Relaxed structures: LiCoO2

In LiCoO2, every Li atom was replaced by Na or Ag. Each began in the structure of LiCoO2, and the atoms and the lattice relaxed within its symmetry.

LiCoO2 (R-3m), relaxed in LDA (GPAW):
{"group": "R-3m", "cell": {"a": 2.798, "c": 13.664}, "sites": [["Co", "3b", 0, 0, 0.5], ["Li", "3a", 0, 0, 0], ["O", "6c", 0, 0, 0.2389]]}

AgCoO2 (R-3m), unstable to distortion according to a learned potential, relaxed in LDA (GPAW):
{"group": "R-3m", "cell": {"a": 2.772, "c": 18.136}, "sites": [["Ag", "3a", 0, 0, 0], ["Co", "3b", 0, 0, 0.5], ["O", "6c", 0, 0, 0.2204]]}
